Sn2Ta2SSe7 (P3m1)

Sn2Ta2SSe7 was derived from Hf2Ta2SSe7 (P3m1; itself made from HfSe2 by substitution) by replacing Hf by Sn.

Method
We optimised the atoms and lattice with plane-wave r2SCAN+D3(BJ) in VASP, keeping the symmetry. We then ran the hybrid HSE06+D3(BJ) (VASP) on the result. For comparison we relaxed it with rev-vdW-DF2 (VASP).

Computing times, on virtual CPUs of a shared Intel Xeon server
Method | k-points | One run
r2SCAN+D3(BJ) (VASP) | 11×11×2 | 3.3 min on 6 CPUs
rev-vdW-DF2 (VASP) | 11×11×2 | 4.4 min on 16 CPUs
OFR2 (VASP) | 11×11×2 | 2.4 min on 6 CPUs
HSE06+D3(BJ) (VASP) | 10×10×2 | 37 min on 16 CPUs
One run is the wall time to compute the 12-atom cell from scratch, at fixed geometry with those k-points, plus any analysis of its bands, orbitals and charges, which differs between methods. HSE06+D3(BJ) (VASP) takes its exact exchange from every second k-point along each axis.

The formation energy's elemental references include the S8 molecule. HSE06+D3(BJ) tends to make a metal's bands too wide and its moments too large, so a GGA is often nearer to measurement. The density of states is a broadened average over interpolated bands, and can be 20% or more from the value at the Fermi level itself.

Structure
The crystal is trigonal (P3m1). Its primitive cell in extended XYZ format, in Å:
12
Lattice="3.6482 0 0 -1.8241 3.1594 0 0 0 24.8153" pbc="T T T"
S 0 0 23.253
Se 0 0 4.451
Se 1.824 1.053 1.391
Se 0 0 10.88
Se 1.824 1.053 7.716
Se 0 0 17.184
Se 1.824 1.053 14.146
Se 1.824 1.053 20.31
Sn 0 2.106 6.084
Sn 0 2.106 12.511
Ta 0 2.106 24.627
Ta 0 2.106 18.747

Properties
Formation energy (eV/atom): r2SCAN+D3(BJ) gives −0.656, rev-vdW-DF2 gives −0.548
Volume per atom (Å³): r2SCAN+D3(BJ) gives 23.84, rev-vdW-DF2 gives 23.75
Density of states within 0.4 eV of E_F (states/eV per atom): r2SCAN+D3(BJ) gives 0.33, HSE06+D3(BJ) gives 0.26, rev-vdW-DF2 gives 0.36

It has no band gap in r2SCAN+D3(BJ), and the states at the Fermi level are mainly Ta d. It has none in HSE06+D3(BJ) either.